Crystal record: SrNi2GaAl (I-4m2)

This crystal was built from SrPt2GaAl (I-4m2) by replacing Pt by Ni.

How was it computed?
We optimised the atoms and lattice with plane-wave r2SCAN in our DFT code, keeping the symmetry. We then ran the hybrid HSE06 (our DFT code) and RPA@r2SCAN (VASP) on the result. For comparison we relaxed it with PBEsol (our DFT code).

Computing times, on virtual CPUs of a shared AMD EPYC server
Method | k-points | One run
r2SCAN (our DFT code) | 9×9×9 | 51 s on 1 CPU
r2SCAN (VASP) | 9×9×9 | not given
PBEsol (our DFT code) | 9×9×9 | 35 s on 1 CPU
r2SCAN+rVV10 (VASP) | 9×9×9 | not given
OFR2 (VASP) | 9×9×9 | not given
HSE06 (our DFT code) | 7×7×7 | 47 s on 4 CPUs
RPA@r2SCAN (VASP) | n/a | not given
One run is the wall time to compute the 5-atom cell from scratch, at fixed geometry with those k-points, plus any analysis of its bands, orbitals and charges, which differs between methods. The RPA's time for a cell covers about twenty starts of its program, on the primitive cell and several k-meshes, which count as one run.

The properties listed below are for a state with no moment on Ni. The RPA's numerical error is about 5 meV per atom in a crystal with a clear gap and 15 in one without, or at times three times that, so it doesn't resolve smaller differences. Its formation energies count from magnetic elements whose own energies can be 0.1 to 0.2 eV per atom off. HSE06 tends to make a metal's bands too wide and its moments too large, so a GGA is often nearer to measurement. The density of states is a broadened average over interpolated bands, and can be 20% or more from the value at the Fermi level itself.

Where are the atoms?
The crystal is tetragonal (I-4m2). Its primitive cell in extended XYZ format, in Å:
5
Lattice="-4.1091 0 0 0 4.1091 0 2.0546 -2.0546 -5.2256" pbc="T T T"
Al -2.055 0 -2.613
Ga 0 2.055 -2.613
Sr 0 0 0
Ni -2.055 2.055 -1.259
Ni 0 0 -3.966

What is known of its stability?
At 0 K, PBEsol finds no imaginary vibration at the zone centre.

What does the calculation predict?
Property | Method and value
Formation energy (eV/atom) | r2SCAN gives −0.320, PBEsol gives −0.338, RPA@r2SCAN gives −0.333
Volume per atom (Å³) | r2SCAN gives 17.65, PBEsol gives 17.25
Bulk modulus (GPa) | PBEsol gives 86
Density of states at E_F (states/eV per atom) | r2SCAN gives 0.61, HSE06 gives 0.49, PBEsol gives 0.64
Shear modulus (GPa) | PBEsol gives 34
Debye temperature from elasticity (K) | PBEsol gives 310

It has no band gap in r2SCAN. It has none in HSE06 either.